Relaxed structures: YScO3

In YScO3, every Y atom was replaced by In, La or Gd. Each began in the structure of YScO3, and the atoms and the lattice relaxed within its symmetry.

LaScO3 (R3c), relaxed in PBEsol (VASP):
{"group": "R3c", "cell": {"a": 5.731, "c": 13.916}, "sites": [["La", "6a", 0, 0, 0.385], ["O", "18b", 0.0117, 0.4148, 0.406], ["Sc", "6a", 0, 0, 0.1469]]}

LaScO3 (R3c), held on the lattice of YScO3, relaxed in PBEsol (VASP):
{"group": "R3c", "cell": {"a": 5.541, "c": 14.295}, "sites": [["La", "6a", 0, 0, 0.1178], ["O", "18b", 0.0877, 0.3458, 0.9265], ["Sc", "6a", 0, 0, 0.3527]]}
